Crystal record: Ti5Co (R-3m)

This crystal was built from Ti (P63/mmc) by replacing 16.7% of the Ti by Co in an ordered pattern.

Method
The geometry is from PBE (VASP, 450 eV cutoff) under symmetry constraints. Values from the machine-learned potential PET-OMat-S follow a separate relaxation.

Computing times, on virtual CPUs of a shared server
Method | k-points | One run
PBE (VASP) | 9×9×9 | 2.1 min on 2 CPUs
PET-OMat-S | n/a | under 1 s on 1 CPU
One run is the wall time to compute the 6-atom cell from scratch, at fixed geometry with those k-points, plus any analysis of its bands, orbitals and charges, which differs between methods.

An atom moved by 0.9 Å as the cell relaxed, so its bonds may not be those that it was built with. The cell's proportions changed by 33% as it relaxed. The properties listed below are for a state with no moment on Co. The plasma energy is the unscreened one, from the bands' slopes on the Fermi surface, which was sampled on a fine grid of its own, and not on the k-mesh. It is not the plasmon's energy, which is shifted by transitions between bands. Among metals that have been measured, Drude fits to optical data mostly come within 10% of such values for simple and noble metals. They are up to about 40% lower for transition metals and their compounds, and lower still for strongly correlated ones. The mean over directions is a root mean square. The product ρλ of resistivity and mean free path follows from the Fermi surface alone, which was sampled on a fine grid of its own, and not on the k-mesh. It assumes one mean free path λ for all electrons, and gives neither ρ nor λ by itself. The smaller it is, the less resistivity a thin film's or wire's surfaces add. As a guide to real films it is rough: among metals that have been measured, fits to resistivity against thickness match it for some, and are larger for most, at times tenfold. The mean over directions is a harmonic one.

Structure
The crystal is trigonal (R-3m). Its primitive cell in fractional coordinates:
a, b, c = 5.453, 5.453, 4.885 Å; α, β, γ = 56.07°, 123.93°, 120°
Co 0.25 0.0833 0.75
Ti 0.6286 0.7047 0.8859
Ti 0.8714 0.462 0.6141
Ti 0.25 0.5833 0.25
Ti 0.25 0.0833 0.25
Ti 0.75 0.0833 0.25

Properties
Method | Formation energy (eV/atom) | Volume per atom (Å³) | Drude plasma energy (mean over directions), in eV | Resistivity times mean free path, ρλ (mean over directions), in 10⁻¹⁶ Ω m²
PBE | −0.099 | 16.03 | 3.21 | 11.6
PET-OMat-S | −0.101 | 16.06 | n/a | n/a

It has no band gap in PBE, and the states at the Fermi level are mainly Ti d.

Stability
At 0 K, PET-OMat-S finds no imaginary vibration in a supercell of 48 atoms.